Crystal record: Nd2NiPtO6 (P21/c)

The starting structure is Materials Project mp-1209936.

VASP relaxed the atoms and the lattice in PBE+U, with PBE PAW potentials (O, Ni_pv, Nd_3, Pt), a 520 eV cutoff, Gaussian smearing of 0.05 eV, U = 6.2 eV on Ni d and 5×4×3 k-points along the computed cell's own vectors. r2SCAN was run once at that geometry, with no U, from the same starting spins. The spins are collinear and spin–orbit coupling is left out, so no moment has an orbital part. An atom's moment is the part within a sphere round it, so the atoms' moments needn't add up to the cell's. In a test, such moments on V to Ni lay typically 0.2 to 0.4 μB from measured ordered moments. In a test, a search of spin orders like the one below ended with antiparallel spins for three in four known antiferromagnets, and with parallel ones for seven in eight ferromagnets.

Computing times, on virtual CPUs of a shared Intel Xeon server
Method | k-points | Work | Runs | Total CPU time
PBE+U (VASP) | 5×4×3 | 1 cell of 20 atoms, relaxed | 3 | 1.8 h
r2SCAN (VASP) | 5×4×3 | 1 cell of 20 atoms, fixed geometry | 1 | 80 min
A total includes any relaxation, mostly from another method's geometry, and further runs for band edges, spin states, other properties or references, whose cells and meshes can differ.

The 4f electrons of Nd are frozen in the core, as in Nd³⁺, so no computed moment includes theirs. By Hund's rules the free ion has 3.27 μB, from spin and orbit together, and a crystal's field can lower that. The PBE+U formation energy is against the pure elements, each relaxed by the same method but with no U on Ni. It includes the fitted corrections of Wang et al. (2021) that the Materials Project uses: −0.687 eV for each O and −2.541 eV for each Ni. In a test on known compounds, such values lay typically 0.05 eV per atom from measured enthalpies, and over 0.18 in one case of ten. It doesn't show whether the crystal is stable against other compounds.

The crystal is monoclinic (P21/c). Its 20-atom cell in JSON:
{"lattice_angstrom": [[5.4722, 0.0, -0.0008], [0.0, 5.8002, 0.0], [-5.4665, 0.0, 7.8464]], "species": ["O", "O", "O", "O", "O", "O", "O", "O", "O", "O", "O", "O", "Ni", "Ni", "Nd", "Nd", "Nd", "Nd", "Pt", "Pt"], "fractional": [[0.3524, 0.0324, 0.2487], [0.6476, 0.9676, 0.7513], [0.6476, 0.5324, 0.2513], [0.3524, 0.4676, 0.7487], [0.8634, 0.7027, 0.0534], [0.1366, 0.2973, 0.9466], [0.1366, 0.2027, 0.4466], [0.8634, 0.7973, 0.5534], [0.7487, 0.1968, 0.052], [0.2513, 0.8032, 0.948], [0.2513, 0.6968, 0.448], [0.7487, 0.3032, 0.552], [0.5, 0.0, 0.5], [0.5, 0.5, 0.0], [0.2313, 0.4312, 0.2507], [0.7687, 0.5688, 0.7493], [0.7687, 0.9312, 0.2493], [0.2313, 0.0688, 0.7507], [0.0, 0.0, 0.0], [0.0, 0.5, 0.5]]}

Spin moments in μB, without the 4f electrons of Nd, in the same order of atoms:
PBE+U: 0.02 0.02 0.02 0.02 0.03 0.03 0.03 0.03 0.02 0.02 0.02 0.02 1.76 1.76 0.00 0.00 0.00 0.00 0.06 0.06
r2SCAN: 0.04 0.04 0.04 0.04 0.04 0.04 0.04 0.04 0.04 0.04 0.04 0.04 1.62 1.62 0.00 0.00 0.00 0.00 0.09 0.09

Net spin moment of the 20-atom cell, without the 4f electrons of Nd: PBE+U gives 4.00 μB, r2SCAN gives 4.00 μB
Formation energy: PBE+U gives −2.510 eV/atom
Volume: PBE+U gives 12.45 Å³ per atom

In PBE+U the state given has parallel spins, and a gap at the computed k-points. Its spins started with sizes of 3 μB on Ni. The crystal was first relaxed from a start with parallel spins, and one other pattern of signs was then tried at that geometry. The first state is the one given. The other had antiparallel spins that cancel, and lay within 1 meV per atom of Ni of it, above or below. So small a difference leaves the true order open. The relaxation kept the symmetry of the atoms and their starting spins. Any distortions of under 0.02 Å were then averaged out.